Monoclinic CuAlSi2O6 from first principles

The starting structure is that of FeGeO3 (C2/c), with Ge replaced by Si and Fe replaced by equal parts of Cu and Al in one ordered arrangement.

We optimised the atoms and lattice with plane-wave PBEsol in VASP, keeping the symmetry. We then ran the hybrid HSE06 (VASP) and LDA+U (GPAW; U = 5.0 eV on Cu 3d) on the result. For comparison we relaxed it with the machine-learned potential MACE-MPA-0.

Computing times, on virtual CPUs of a shared server
Method | k-points | One run
PBEsol (VASP) | 3×3×4 | not given
LDA+U (GPAW) | 3×3×4 | 7.9 min on 2 CPUs
rSCAN (GPAW) | 3×3×4 | 13 min on 8 CPUs
HSE06 (VASP) | 2×2×3 | not given
MACE-MPA-0 | n/a | under 1 s on 1 CPU
One run is the wall time to compute the 20-atom cell from scratch, at fixed geometry with those k-points, plus any analysis of its bands, orbitals and charges, which differs between methods.

Monoclinic, C2/c (No. 15), with a = 10.663 Å, b = 11.100 Å, c = 5.316 Å, β = 119.0°
O 8f (0.1016, 0.1380, 0.551), 8f (0.1166, 0.3135, 0.173), 8f (0.2814, 0.0137, 0.440)
Al 4e (0, 0.2342, 1/4)
Si 8f (0.2342, 0.4186, 0.305)
Cu 4e (0, 0.1355, 3/4)

Al has 4 O at 1.73 to 1.79 Å; Si has 4 O at 1.60 to 1.66 Å.

At 0 K, MACE-MPA-0 finds no imaginary vibration in a supercell of 40 atoms.

Property | Method and value
Band gap (eV) | PBEsol gives 2.62, HSE06 gives 4.31, LDA+U gives 3.00
Formation energy (eV/atom) | PBEsol gives −2.505, MACE-MPA-0 gives −2.608
Volume per atom (Å³) | PBEsol gives 13.77, MACE-MPA-0 gives 14.36
Bulk modulus (GPa) | MACE-MPA-0 gives 58
Harmonic-mean electron mass (m_e) | PBEsol gives 0.665
Harmonic-mean hole mass (m_e) | PBEsol gives 4.41

In PBEsol the gap is indirect; the valence edge is mainly Cu d. Local-orbital PBE in the program CP2K disagrees on the harmonic-mean hole mass, giving 5.63 m_e. Local-orbital PBE in the program SIESTA has no result, as its relaxation didn't settle in 14 steps. The force field rigid-ion Morse has no result, as it relaxes the crystal to another structure.